Relaxed structures from a DFT study of interstitial Cu in ZrSiO4 (I41/amd)

They can include metastable forms and reference structures, such as a clean host or a free molecule. Learned potentials proposed many of the starting structures, and made any amorphous part.

A periodic cell (CuO64Si16Zr16, charge +1), relaxed in r2SCAN:
97
Lattice="6.6226 -6.6226 5.988 6.6226 6.6226 5.988 -6.6226 -6.6226 5.988" pbc="T T T"
O -1.227 -1.701 2.657
O 1.221 -1.699 2.66
Si -0.014 -1.674 3.739
Zr 3.325 1.667 3.762
O 3.299 -0.454 4.133
O 3.335 -2.896 4.176
O 0.006 -2.886 4.81
O -0.015 -0.436 4.787
Zr 0.013 -4.975 5.229
Si 3.303 -1.655 5.235
O -2.067 -4.904 5.621
O 2.086 1.639 5.649
O -4.517 -4.952 5.673
O 2.089 -4.983 5.66
O 4.521 -4.974 5.652
O 4.519 1.64 5.66
O 2.081 -1.66 6.301
O 4.525 -1.644 6.303
Si 3.306 -4.975 6.736
Si -3.248 -4.894 6.707
Zr -0.008 -1.666 6.732
Zr 6.615 -1.653 6.733
Si 3.296 1.643 6.734
Zr 6.518 4.858 6.697
O 6.595 -3.734 7.138
O 6.601 2.836 7.144
O -0.023 -6.196 7.155
O 6.434 -6.165 7.188
O -0.007 -3.752 7.161
O 6.624 0.415 7.152
Cu -4.967 -6.593 7.475
O -3.13 -6.164 7.773
O 3.317 -6.195 7.807
O 3.301 -3.751 7.8
O -3.299 -3.735 7.823
O 3.293 0.425 7.808
O 3.297 2.869 7.799
Zr 3.294 -8.284 8.236
Si -0.012 -4.975 8.226
Zr 3.301 -1.663 8.229
Si 6.617 1.624 8.229
Zr -3.226 -8.389 8.265
Si 6.546 -4.895 8.253
O -1.194 -8.304 8.659
O 1.228 -8.279 8.651
O 1.212 -1.657 8.66
O 5.388 -1.671 8.656
O 7.831 -1.665 8.655
O -1.232 -1.645 8.658
O -1.226 -4.972 9.31
O 1.205 -4.982 9.301
O 7.813 -4.951 9.288
O 5.362 -4.906 9.339
O 5.398 1.635 9.29
O 7.841 1.651 9.294
Si 0.024 -8.289 9.73
Zr 3.282 -4.974 9.732
Si -0.011 -1.655 9.725
Si 6.61 -1.664 9.727
Zr 9.924 1.626 9.737
Zr 3.313 1.652 9.71
O 3.295 -9.503 10.144
O 3.285 -2.886 10.149
O 3.31 -7.065 10.152
O 9.909 -2.887 10.156
O 3.312 -0.436 10.174
O 9.917 -0.446 10.154
O 0.005 -9.51 10.793
O -0.001 -7.07 10.795
O -0.041 -2.896 10.784
O 6.622 -2.881 10.805
O -0.007 -0.454 10.828
O 6.604 -0.443 10.798
Zr -0.031 -11.579 11.2
Si 3.306 -8.286 11.223
Zr -0.008 -4.997 11.214
Zr 6.607 -4.97 11.238
Si 3.306 -1.674 11.222
Si 9.891 -1.666 11.219
O 2.075 -4.972 11.654
O 4.519 -4.987 11.659
O 2.084 -8.29 12.294
O 4.527 -8.291 12.293
O 2.066 -1.698 12.296
O 4.517 -1.705 12.306
O 8.688 -1.655 12.299
O 11.11 -1.681 12.289
Si 3.299 -4.999 12.719
Zr 6.621 -1.662 12.712
O 6.622 -6.197 13.141
O 6.62 -3.755 13.15
O 3.291 -6.208 13.797
O 3.314 -3.788 13.806
Zr 3.3 -8.277 14.217
Si 6.621 -4.98 14.216
O 5.397 -4.983 15.289
O 7.831 -4.982 15.301

A periodic cell (CuO64Si16Zr16, atomic moments summing to 0.8 μB), relaxed in r2SCAN:
97
Lattice="6.6226 -6.6226 5.988 6.6226 6.6226 5.988 -6.6226 -6.6226 5.988" pbc="T T T"
O -1.195 -1.672 2.648
O 1.238 -1.661 2.664
Si 0.018 -1.669 3.731
Zr 3.333 1.643 3.741
O 3.331 -2.892 4.179
O 3.332 -0.458 4.156
O 0.019 -2.894 4.788
O 0.018 -0.458 4.81
Zr 0.015 -4.976 5.225
Si 3.331 -1.668 5.237
O -4.512 -4.975 5.664
O -2.076 -4.98 5.653
O 2.104 -4.981 5.669
O 4.545 -5.007 5.66
O 2.086 1.636 5.66
O 4.504 1.633 5.653
O 2.11 -1.665 6.303
O 4.543 -1.67 6.32
Si -3.29 -4.977 6.732
Si 3.328 -4.989 6.737
Zr 0.035 -1.659 6.732
Zr 6.613 -1.684 6.746
Si 3.301 1.637 6.729
Zr 6.647 4.96 6.73
O -0.023 -3.745 7.11
O 6.663 0.421 7.137
O 0.003 -6.196 7.17
O 6.653 -6.201 7.156
O 6.649 -3.762 7.165
O 6.613 2.878 7.181
O -3.279 -6.198 7.802
O 3.318 -6.204 7.819
O -3.299 -3.755 7.802
O 3.37 -3.744 7.779
O 3.314 0.42 7.8
O 3.319 2.862 7.791
Zr -3.312 -8.287 8.223
Zr 3.358 -8.306 8.208
Si 6.67 -4.985 8.229
Si -0.006 -4.938 8.206
Zr 3.325 -1.662 8.224
Si 6.648 1.632 8.223
O -1.232 -8.364 8.608
O 1.237 -1.651 8.64
O 7.863 -1.664 8.64
O 1.218 -8.315 8.677
O -1.201 -1.65 8.666
O 5.428 -1.655 8.652
O 1.227 -4.828 9.236
O 5.469 -4.989 9.308
O 7.889 -4.988 9.293
O -1.221 -4.94 9.282
O 5.424 1.615 9.291
O 7.868 1.639 9.294
Si -0.057 -8.385 9.7
Zr 3.391 -4.886 9.718
Si 6.651 -1.663 9.722
Si 0.026 -1.636 9.721
Zr 3.329 1.627 9.714
Zr 9.956 1.648 9.728
O 3.352 -9.55 10.138
O 3.332 -2.824 10.126
O 9.943 -0.446 10.148
O 3.511 -7.136 10.175
O 9.94 -2.881 10.151
O 3.317 -0.421 10.152
Cu 1.667 -6.64 10.464
O -0.002 -9.553 10.807
O -0.172 -7.141 10.77
O 6.654 -2.882 10.791
O 0.021 -2.824 10.815
O 0.034 -0.421 10.793
O 6.652 -0.447 10.798
Zr 0.019 -11.619 11.226
Si 3.403 -8.38 11.243
Zr 6.642 -4.983 11.219
Zr -0.04 -4.885 11.229
Si 9.944 -1.663 11.221
Si 3.324 -1.636 11.223
O 4.58 -4.94 11.665
O 2.136 -4.823 11.689
O 4.58 -8.358 12.333
O 2.13 -8.32 12.27
O 4.551 -1.653 12.278
O 8.733 -1.662 12.304
O 11.168 -1.659 12.291
O 2.113 -1.649 12.302
Si 3.359 -4.938 12.735
Zr 6.631 -1.666 12.706
O 6.636 -6.197 13.144
O 6.657 -3.754 13.143
O 3.336 -6.195 13.769
O 3.364 -3.746 13.832
Zr 3.342 -8.286 14.223
Si 6.641 -4.977 14.213
O 5.422 -4.98 15.286
O 7.861 -4.974 15.285

A periodic cell (CuO64Si16Zr16, charge -1), relaxed in r2SCAN:
97
Lattice="6.6226 -6.6226 5.988 6.6226 6.6226 5.988 -6.6226 -6.6226 5.988" pbc="T T T"
O -1.211 -1.678 2.717
O 1.229 -1.678 2.697
Si 0.006 -1.672 3.775
Zr 3.311 1.594 3.769
O 3.302 -2.911 4.224
O 3.302 -0.463 4.216
O 0.003 -2.895 4.85
O 0.018 -0.457 4.851
Zr -0.163 -4.977 5.274
Si 3.309 -1.68 5.286
O -4.601 -4.99 5.721
O 2.062 -5.043 5.72
O 4.503 -4.983 5.687
O -2.198 -4.932 5.673
O 2.098 1.637 5.677
O 4.541 1.635 5.705
O 2.082 -1.694 6.341
O 4.532 -1.675 6.339
Zr 6.773 4.957 6.734
Si -3.38 -4.998 6.776
Si 3.307 -4.994 6.783
Zr -0.009 -1.682 6.77
Zr 6.622 -1.681 6.821
Si 3.308 1.638 6.758
O -0.097 -6.221 7.176
O 6.604 -6.218 7.19
O -0.053 -3.788 7.186
O 6.577 -3.789 7.191
O 6.651 0.445 7.196
O 6.639 2.875 7.188
O -3.272 -6.227 7.829
O 3.332 -6.218 7.84
O 3.294 -3.772 7.841
O 3.283 0.415 7.812
O 3.312 2.845 7.842
O -3.355 -3.792 7.853
Zr -3.306 -8.352 8.271
Zr 3.338 -8.304 8.287
Si -0.019 -5.008 8.259
Si 6.609 -4.999 8.267
Zr 3.309 -1.664 8.28
Si 6.624 1.662 8.267
O 1.193 -1.725 8.647
O 5.416 -1.62 8.623
O 1.231 -8.279 8.688
O -1.244 -1.688 8.706
O 7.796 -1.726 8.684
O -1.223 -8.27 8.768
O 1.225 -5.004 9.304
O 5.398 -5.009 9.349
O 7.844 -5.019 9.318
O 5.379 1.621 9.32
O -1.217 -4.997 9.355
O 7.826 1.704 9.354
Si 0.006 -1.682 9.747
Zr 3.251 1.609 9.741
Si 0.032 -8.287 9.783
Zr 3.32 -4.942 9.784
Zr 9.931 1.66 9.75
Si 6.507 -1.527 9.892
O 3.097 -0.434 10.118
O 3.289 -9.512 10.18
O 3.321 -7.061 10.206
O 9.998 -2.947 10.18
O 3.457 -2.847 10.171
O 9.964 -0.504 10.234
O 0.013 -9.521 10.842
O 0.059 -2.897 10.825
O 6.625 -2.925 10.819
O 0.004 -0.45 10.806
O 0.046 -7.069 10.86
O 5.291 -0.835 10.991
Cu 8.02 -0.27 10.973
Si 3.634 -1.579 11.246
Zr -0.026 -11.602 11.26
Si 3.309 -8.297 11.258
Zr 0.005 -4.992 11.26
Zr 6.621 -4.964 11.258
Si 10.069 -1.781 11.286
O 2.099 -4.968 11.67
O 4.53 -5 11.728
O 2.092 -8.313 12.334
O 4.524 -8.322 12.334
O 8.824 -1.752 12.349
O 11.273 -1.721 12.338
O 2.234 -1.562 12.286
O 4.472 -2.154 12.6
Zr 6.511 -1.721 12.734
Si 3.291 -5.01 12.775
O 6.615 -6.228 13.193
O 6.671 -3.793 13.181
O 3.282 -6.245 13.839
O 3.188 -3.847 13.905
Zr 3.256 -8.338 14.245
Si 6.611 -5.002 14.248
O 5.377 -4.981 15.305
O 7.811 -4.974 15.332

A periodic cell (CuO64Si16Zr16, charge -3), relaxed in r2SCAN:
97
Lattice="6.6226 -6.6226 5.988 6.6226 6.6226 5.988 -6.6226 -6.6226 5.988" pbc="T T T"
O -1.237 -1.748 2.671
O 1.209 -1.683 2.68
Si -0.021 -1.695 3.737
Zr 3.339 1.648 3.818
O 3.303 -2.851 4.162
O 3.266 -0.44 4.227
O -0.048 -2.901 4.809
O -0.037 -0.45 4.758
Zr -0.077 -5.002 5.157
Si 3.317 -1.677 5.273
O 2.056 -4.971 5.452
O 2.12 1.76 5.639
O -4.603 -4.99 5.712
O -2.154 -5.004 5.666
O 4.376 -4.975 5.755
O 4.513 1.642 5.796
O 2.109 -1.763 6.34
O 4.543 -1.648 6.324
Zr 6.602 4.941 6.699
Si -3.358 -4.988 6.756
Zr 6.627 -1.664 6.76
Zr 0.026 -1.602 6.784
Si 3.25 1.646 6.793
Si 3.037 -5.02 6.854
O 0.026 -6.287 7.138
O 0.112 -3.849 7.092
O 6.572 2.863 7.146
O 6.562 -6.212 7.213
O 6.577 -3.762 7.194
O 6.577 0.405 7.163
O -3.339 -6.191 7.841
Si 0.962 -5.107 7.815
O -3.292 -3.737 7.795
O 3.228 0.402 7.828
O 3.547 -6.28 7.871
O 3.454 -3.739 7.885
O 3.187 2.846 7.884
Si 6.539 1.639 8.201
Zr -3.333 -8.265 8.263
Zr 3.324 -8.285 8.276
Si 6.595 -4.981 8.265
Zr 3.289 -1.712 8.273
Cu -1.243 -3.246 8.486
O -1.24 -8.301 8.707
O 1.207 -8.311 8.693
O 1.229 -1.682 8.7
O 5.406 -1.687 8.682
O 7.852 -1.685 8.678
O 7.838 -4.968 9.3
O 5.306 1.631 9.269
O 7.759 1.659 9.254
O 1.227 -5.025 9.42
O 5.417 -4.956 9.378
O -1.321 -4.944 9.476
Si -0.183 -1.586 9.622
Si 6.629 -1.685 9.744
Si -0.012 -8.3 9.768
Zr 3.36 -4.99 9.798
Zr 3.171 1.621 9.76
Zr 9.9 1.68 9.761
O 3.294 -9.527 10.225
O 3.306 -7.087 10.199
O 3.328 -2.898 10.229
O 9.81 -2.874 10.185
O 3.313 -0.458 10.18
O 9.97 -0.458 10.185
O -0.003 -7.082 10.829
O 0.048 -2.815 10.843
O 6.595 -0.457 10.785
O 0.021 -9.507 10.854
O 6.625 -2.883 10.852
O -0.121 -0.466 10.892
Zr -0.069 -4.932 11.16
Zr -0.167 -11.615 11.278
Si 3.31 -8.293 11.278
Zr 6.661 -4.981 11.253
Si 3.301 -1.659 11.266
Si 9.893 -1.676 11.261
O 2.073 -4.957 11.669
O 4.519 -5.028 11.71
O 2.102 -8.272 12.35
O 4.541 -8.226 12.336
O 11.108 -1.768 12.323
O 4.524 -1.651 12.334
O 2.09 -1.618 12.333
O 8.683 -1.621 12.341
Si 3.267 -4.942 12.748
Zr 6.592 -1.757 12.783
O 7.04 -6.158 12.924
O 6.486 -3.901 13.238
O 3.227 -6.137 13.837
O 3.272 -3.704 13.788
Zr 3.381 -8.2 14.27
Si 6.477 -5.307 14.267
O 5.714 -7.018 14.515
O 7.726 -5.153 15.357
O 5.33 -4.794 15.399

A periodic cell (CuO64Si16Zr16, charge +1), relaxed in r2SCAN:
97
Lattice="6.6226 -6.6226 5.988 6.6226 6.6226 5.988 -6.6226 -6.6226 5.988" pbc="T T T"
O -1.234 -1.684 2.724
O 1.209 -1.687 2.721
Si -0.015 -1.664 3.785
Zr 3.293 1.603 3.783
O 3.299 -2.881 4.194
O 3.289 -0.464 4.205
O -0.026 -2.874 4.872
O -0.013 -0.455 4.86
Zr -0.123 -4.89 5.312
Si 3.29 -1.672 5.282
O -4.568 -5.017 5.704
O -2.147 -4.981 5.71
O 2.059 -4.959 5.709
O 4.507 -4.965 5.693
O 2.074 1.618 5.706
O 4.516 1.626 5.71
O 2.066 -1.691 6.346
O 4.51 -1.687 6.342
Si -3.364 -5.001 6.782
Si 3.3 -4.989 6.78
Zr -0.018 -1.664 6.79
Zr 6.596 -1.694 6.763
Si 3.294 1.617 6.779
Zr 6.631 4.929 6.787
O -0.017 -6.212 7.172
O 6.592 -6.225 7.205
O -0.047 -3.77 7.216
O 6.614 -3.786 7.196
O 6.591 0.395 7.23
O 6.625 2.841 7.202
O -3.336 -6.221 7.846
O 3.301 -6.231 7.822
O -3.352 -3.781 7.845
O 3.301 0.397 7.85
O 3.278 -3.782 7.855
O 3.281 2.835 7.856
Zr -3.332 -8.295 8.262
Zr 3.305 -8.321 8.294
Si -0.02 -5.01 8.274
Si 6.601 -5.003 8.274
Zr 3.273 -1.693 8.268
Si 6.602 1.632 8.279
O -1.235 -8.31 8.702
O 1.198 -8.299 8.687
O 5.351 -1.765 8.659
O -1.236 -1.694 8.693
O 1.197 -1.679 8.7
O 7.802 -1.703 8.722
O -1.241 -5.021 9.342
O 1.204 -5.013 9.338
O 5.381 -4.993 9.345
O 7.821 -5.001 9.347
O 7.832 1.649 9.357
O 5.383 1.668 9.355
Si 6.53 -1.764 9.747
Zr 10.004 1.721 9.733
Si -0.011 -8.308 9.774
Zr 3.293 -5.003 9.776
Si -0.02 -1.691 9.775
Zr 3.28 1.617 9.765
O 3.28 -9.533 10.203
O 3.291 -7.094 10.193
O 3.285 -2.915 10.201
O 9.943 -2.94 10.176
O 3.312 -0.473 10.196
O 10.092 -0.511 10.232
Cu 8.269 -0.095 10.642
O -0.008 -9.534 10.837
O -0.016 -7.092 10.849
O -0.012 -2.915 10.838
O -0.033 -0.473 10.848
O 6.413 -0.495 10.807
O 6.589 -2.926 10.862
Zr -0.011 -11.627 11.276
Si 3.286 -8.309 11.269
Zr -0.019 -5.001 11.269
Zr 6.602 -5.012 11.272
Si 10.005 -1.786 11.293
Si 3.296 -1.693 11.266
O 2.071 -5.015 11.7
O 4.514 -5.016 11.7
O 4.51 -8.31 12.341
O 2.079 -1.68 12.34
O 8.728 -1.727 12.321
O 2.076 -8.302 12.353
O 11.177 -1.769 12.383
O 4.509 -1.702 12.351
Si 3.293 -5.012 12.766
Zr 6.572 -1.715 12.795
O 6.608 -6.217 13.194
O 6.62 -3.778 13.198
O 3.312 -3.774 13.828
O 3.289 -6.213 13.869
Zr 3.317 -8.334 14.236
Si 6.63 -5 14.26
O 5.412 -4.983 15.331
O 7.836 -5.013 15.336

A periodic cell (CuO168Si42Zr42, charge +1), relaxed in r2SCAN:
253
Lattice="-13.2452 0 5.988 -6.6226 -13.2452 0 3.3113 3.3113 14.9701" pbc="T T T"
O -4.536 -8.272 0.325
Si -3.313 -4.956 0.744
O -6.693 -10.309 1.139
O -6.732 -12.754 1.203
O -9.941 -12.802 1.819
O -3.313 -6.174 1.818
O -3.312 -3.736 1.818
Si -6.745 -11.464 2.244
Si -6.624 -4.945 2.248
Zr -3.336 -1.647 2.243
O -1.223 -1.669 2.65
O -7.848 -8.263 2.672
O -5.408 -8.269 2.668
O -5.411 -1.643 2.671
O -12.046 -11.586 3.316
O -7.899 -11.518 3.349
O -5.456 -11.484 3.285
O -7.843 -4.952 3.319
O -5.403 -4.954 3.317
Zr -9.978 -11.579 3.75
Si -6.628 -8.265 3.743
Zr -9.935 -4.968 3.739
Zr -3.314 -4.955 3.742
Si -6.63 -1.65 3.743
O -9.951 -9.495 4.166
O -9.943 -7.057 4.168
O -3.317 -7.044 4.165
O -9.948 -2.876 4.168
O -3.304 -2.865 4.163
O -3.307 -0.428 4.163
O -13.247 -9.5 4.813
O -6.627 -9.487 4.817
O -13.251 -7.064 4.814
O -6.625 -7.049 4.817
O -6.613 -2.87 4.814
O -6.63 -0.432 4.819
O 0.008 -0.428 4.774
Zr -13.249 -11.585 5.235
Si -9.942 -8.277 5.24
Zr -13.25 -4.989 5.228
Zr -6.621 -4.962 5.239
Si -9.939 -1.663 5.247
Si -3.301 -1.647 5.237
Zr -6.648 -11.571 5.26
O -15.334 -11.541 5.639
O -17.792 -11.591 5.703
O -11.164 -11.593 5.669
O -8.725 -11.592 5.675
O -11.159 -4.977 5.666
O -8.716 -4.982 5.659
O -4.532 -4.958 5.663
O -2.094 -4.967 5.664
O -15.344 -8.279 6.312
O -11.161 -8.283 6.314
O -8.72 -8.284 6.309
O -4.538 -8.266 6.313
O -11.155 -1.671 6.332
O -8.704 -1.703 6.31
O -4.52 -1.651 6.307
O -2.081 -1.64 6.308
Si -9.944 -11.594 6.743
Si -16.528 -11.544 6.721
Zr -13.249 -8.283 6.738
Zr -6.631 -8.267 6.738
Si -9.934 -5.007 6.727
Si -3.313 -4.963 6.736
Zr -13.301 -1.719 6.701
Zr -6.592 -1.657 6.727
O -13.262 -3.766 7.146
O 0.006 0.44 7.15
O -13.25 -10.373 7.163
O -6.623 -10.371 7.158
O -13.247 -6.195 7.16
O -6.626 -6.183 7.161
O -6.621 -3.745 7.161
O -6.637 0.434 7.165
O -16.546 -10.363 7.828
O -9.942 -10.375 7.812
O -9.938 -6.213 7.809
O -3.316 -6.181 7.81
O -9.918 -3.794 7.811
O -3.306 -3.742 7.807
O -9.8 0.439 7.772
O -3.317 0.432 7.811
Si -13.237 -11.59 8.235
Zr -16.562 -8.251 8.231
Zr -9.94 -8.293 8.235
Zr -3.318 -8.27 8.235
Si -13.248 -4.98 8.234
Si -6.623 -4.965 8.234
Zr -9.818 -1.771 8.234
Zr -3.293 -1.655 8.235
Cu -11.648 0.045 8.227
Si 0.001 1.655 8.233
O -14.472 -8.28 8.66
O -12.032 -8.286 8.659
O -7.848 -8.28 8.657
O -5.409 -8.276 8.657
O -12.026 -1.801 8.695
O -7.794 -1.67 8.656
O -5.375 -1.651 8.657
O -1.207 -1.651 8.655
O -14.451 -11.575 9.321
O -12.021 -11.593 9.307
O -14.466 -4.968 9.305
O -12.025 -4.961 9.302
O -7.843 -4.968 9.307
O -5.404 -4.963 9.305
O -1.221 1.653 9.301
O 1.219 1.656 9.304
Si -13.251 -8.283 9.732
Si -6.628 -8.277 9.729
Zr -9.932 -4.997 9.741
Zr -3.312 -4.96 9.728
Si -13.287 -1.694 9.746
Si -6.581 -1.655 9.739
Si 0.011 -1.653 9.73
Zr -3.309 1.652 9.731
Zr -16.497 -11.534 9.765
O -9.917 -0.436 10.134
O -16.555 -9.477 10.164
O -9.939 -9.505 10.158
O -9.942 -7.068 10.158
O -3.313 -7.053 10.157
O -9.883 -2.886 10.158
O -3.303 -2.87 10.154
O -3.301 -0.433 10.156
O -13.25 -9.5 10.807
O -6.626 -9.497 10.802
O -13.249 -7.062 10.803
O -6.626 -7.058 10.803
O -13.289 -2.887 10.829
O -6.605 -2.873 10.806
O -6.61 -0.43 10.801
O 0.009 -0.433 10.8
Si -16.561 -8.253 11.235
Si -9.942 -8.287 11.231
Si -3.316 -8.275 11.224
Zr -13.25 -4.981 11.235
Zr -6.623 -4.967 11.228
Si -9.921 -1.651 11.22
Si -3.306 -1.652 11.228
Zr -6.603 1.659 11.239
Zr -0.004 1.659 11.225
O -17.774 -11.588 11.627
O -11.154 -4.964 11.648
O -4.533 -4.954 11.647
O -2.093 -4.953 11.646
O -15.34 -11.574 11.654
O -8.716 -4.978 11.653
O -4.528 1.658 11.653
O -2.091 1.661 11.651
O 2.087 1.67 11.655
O -15.342 -8.265 12.304
O -11.162 -8.28 12.302
O -8.722 -8.278 12.3
O -4.535 -8.277 12.3
O -11.153 -1.659 12.277
O -8.709 -1.641 12.299
O -4.527 -1.647 12.299
O -2.088 -1.649 12.301
Si -16.569 -11.584 12.725
Zr -13.25 -8.279 12.729
Zr -6.637 -8.273 12.72
Si -9.936 -4.965 12.725
Si -3.313 -4.949 12.715
Zr -13.238 -1.661 12.732
Zr -6.617 -1.654 12.727
Zr -0.001 -1.654 12.721
Si -3.309 1.664 12.725
O -6.633 -10.365 13.146
O -13.247 -6.187 13.15
O -6.623 -6.183 13.149
O -6.63 -3.743 13.146
O -6.626 0.44 13.149
O -0.011 0.439 13.144
O -13.248 -10.369 13.152
O -13.241 -3.748 13.155
O -16.572 -10.365 13.794
O -9.939 -10.363 13.796
O -9.942 -6.183 13.798
O -3.311 -6.17 13.782
O -9.935 -3.741 13.791
O -3.313 -3.731 13.792
O -9.944 0.439 13.79
O -3.313 0.445 13.797
Zr -9.944 -8.272 14.221
Zr -3.335 -8.248 14.197
Si -13.245 -4.968 14.225
Si -6.629 -4.961 14.22
Zr -9.927 -1.654 14.217
Zr -3.31 -1.637 14.218
Si -6.63 1.657 14.225
Si -0.024 1.659 14.212
O -14.473 -8.281 14.647
O -12.034 -8.279 14.65
O -7.854 -8.275 14.641
O -5.416 -8.272 14.64
O -12.018 -1.651 14.639
O -7.841 -1.651 14.645
O -5.403 -1.649 14.646
O -1.221 -1.646 14.645
O -14.466 -4.968 15.294
O -12.027 -4.968 15.297
O -7.848 -4.961 15.292
O -5.409 -4.949 15.291
O -7.851 1.657 15.295
O -5.412 1.659 15.298
O -1.233 1.664 15.294
O 1.2 1.653 15.284
Si -13.254 -8.279 15.72
Si -6.638 -8.272 15.714
Zr -9.938 -4.962 15.717
Zr -3.321 -4.916 15.705
Si -6.622 -1.65 15.718
Zr -9.938 1.66 15.718
Zr -3.324 1.667 15.716
O -16.559 -9.495 16.143
O -9.944 -9.493 16.14
O -9.943 -7.053 16.141
O -9.934 -2.869 16.138
O -3.313 -2.851 16.143
O -9.933 -0.429 16.142
O -3.314 -0.417 16.144
O -13.257 -9.497 16.798
O -13.257 -7.06 16.793
O -6.636 -7.052 16.786
O -13.24 -2.873 16.788
O -6.623 -2.869 16.792
O -6.627 -0.431 16.791
Si -9.951 -8.273 17.209
Zr -13.249 -4.964 17.213
Zr -6.63 -4.96 17.213
Si -9.934 -1.651 17.212
Zr -6.628 1.656 17.221
O -11.159 -4.969 17.64
O -8.72 -4.964 17.637
O -8.717 1.667 17.648
O -4.54 1.661 17.646
O -15.347 -8.279 18.297
O -11.167 -8.278 18.282
O -11.153 -1.656 18.286
O -8.717 -1.653 18.289
Zr -13.251 -8.274 18.704
Si -9.939 -4.971 18.709
Si -9.939 1.668 18.713
O -13.264 -6.186 19.138
O -13.248 -3.744 19.135
O -6.623 2.881 19.16
O -9.95 0.438 19.783
O -9.937 2.874 19.809
Si -13.252 -4.963 20.207
O -12.027 -1.651 20.63
